ErCrSb3 (Pbcm)

The starting structure is that of DyVSb3 (Pbcm), with Dy replaced by Er, and V replaced by Cr.

Method
VASP relaxed the atoms and the lattice in PBE, with PBE PAW potentials (Cr_pv, Sb, Er_3), a 520 eV cutoff, Gaussian smearing of 0.1 eV and 2×4×5 k-points along the computed cell's own vectors. The spins are collinear and spin–orbit coupling is left out, so no moment has an orbital part. An atom's moment is the part within a sphere round it, so the atoms' moments needn't add up to the cell's. In a test, such moments on V to Ni lay typically 0.2 to 0.4 μB from measured ordered moments. In a test, a search of spin orders like the one below ended with antiparallel spins for three in four known antiferromagnets, and with parallel ones for seven in eight ferromagnets.

Computing times, on virtual CPUs of a shared Intel Xeon server
Method | k-points | Work | Runs | Total CPU time
PBE (VASP) | 2×4×5 | 1 cell of 20 atoms, relaxed | 5 | 4.3 h
A total includes any relaxation, mostly from another method's geometry, and further runs for band edges, spin states, other properties or references, whose cells and meshes can differ.

The 4f electrons of Er are frozen in the core, as in Er³⁺, so no computed moment includes theirs. By Hund's rules the free ion has 9 μB, from spin and orbit together, and a crystal's field can lower that. The PBE formation energy is against the pure elements, each relaxed by the same method, and has no fitted corrections. In a test on known compounds, such values lay typically 0.05 eV per atom from measured enthalpies, and over 0.18 in one case of ten. It doesn't show whether the crystal is stable against other compounds.

Structure
The crystal is orthorhombic, Pbcm (No. 57), with a = 12.633 Å, b = 6.191 Å, c = 6.059 Å. These and the sites are of the conventional cell, and the computed one has 20 atoms.

Element | Site | Position | Spin moment in PBE, without the 4f electrons of Er (μB)
Cr | 4c | 0.0986, 1/4, 0 | 2.45
Sb | 4d | 0.0641, 0.8974, 1/4 | −0.11
Sb | 4d | 0.2294, 0.5025, 1/4 | −0.07
Sb | 4c | 0.4974, 1/4, 0 | 0.00
Er | 4d | 0.6897, 0.4941, 1/4 | −0.04

Results
Property | Method and value
Net spin moment of the 20-atom cell, without the 4f electrons of Er | PBE gives 9.11 μB
Formation energy | PBE gives −0.392 eV/atom
Volume | PBE gives 23.69 Å³ per atom

In PBE the state given has parallel spins, and no gap or one of under 0.1 eV. Its spins started with sizes of 3 μB on Cr. The crystal was first relaxed from a start with parallel spins, and two other patterns of signs were then tried at that geometry. The first state is the one given. The nearest other had antiparallel spins that cancel, and lay 89 meV per atom of Cr above it. An order that wasn't tried may lie lower. The relaxation kept the symmetry of the atoms and their starting spins. Any distortions of under 0.02 Å were then averaged out.